Relaxed structures: ErHf

In ErHf, every Hf atom was replaced by Sc, V, Nb or Ta. Each began in the structure of ErHf, and the atoms and the lattice relaxed within its symmetry.

ErTa (P-6m2), spin-polarized, unstable to distortion according to a learned potential, relaxed in PBEsol:
{"group": "P-6m2", "cell": {"a": 3.072, "c": 5.169}, "sites": [["Er", "1b", 0, 0, 0.5], ["Ta", "1e", "2/3", "1/3", 0]]}

ErNb (P-6m2), held on the lattice of ErHf, spin-polarized, relaxed in PBEsol:
{"group": "P-6m2", "cell": {"a": 3.264, "c": 5.234}, "sites": [["Er", "1b", 0, 0, 0.5], ["Nb", "1e", "2/3", "1/3", 0]]}
